Pt3Zn3SiSn (Amm2)

Pt3Zn3SiSn was derived from Pt3Zn3GaSn (Amm2; itself made from Cu3Sn by substitution) by replacing Ga by Si.

Method
The geometry is from PBE (VASP, 450 eV cutoff) under symmetry constraints. Values from the machine-learned potential PET-OMAD-S follow a separate relaxation.

Computing times, on virtual CPUs of a shared server
Method | k-points | One run
PBE (VASP) | 8×6×6 | 2.7 min on 1 CPU
PET-OMAD-S | n/a | under 1 s on 1 CPU
One run is the wall time to compute the 8-atom cell from scratch, at fixed geometry with those k-points, plus any analysis of its bands, orbitals and charges, which differs between methods.

A machine-learned potential finds that this structure, once disturbed, distorts and gains at least 74 meV per atom. The density of states is a broadened average over interpolated bands, and can be 20% or more from the value at the Fermi level itself.

Structure
The crystal is orthorhombic (Amm2). Its primitive cell in fractional coordinates:
a, b, c = 4.229, 5.529, 5.529 Å; α, β, γ = 82.81°, 90°, 90°
Zn 0.5 0.1147 0.6444
Zn 0 0.9209 0.9209
Zn 0.5 0.6444 0.1147
Si 0.5 0.6374 0.6374
Sn 0 0.3224 0.3224
Pt 0 0.431 0.8082
Pt 0.5 0.121 0.121
Pt 0 0.8082 0.431

Stability
At 0 K, PET-OMAD-S finds a vibration that is very soft or unstable.

Properties
Formation energy (eV/atom): PBE gives −0.263, PET-OMAD-S gives −0.310
Volume per atom (Å³): PBE gives 16.03, PET-OMAD-S gives 15.22
Bulk modulus (GPa): PET-OMAD-S gives 140
Density of states at E_F (states/eV per atom): PBE gives 0.36

It has no band gap in PBE.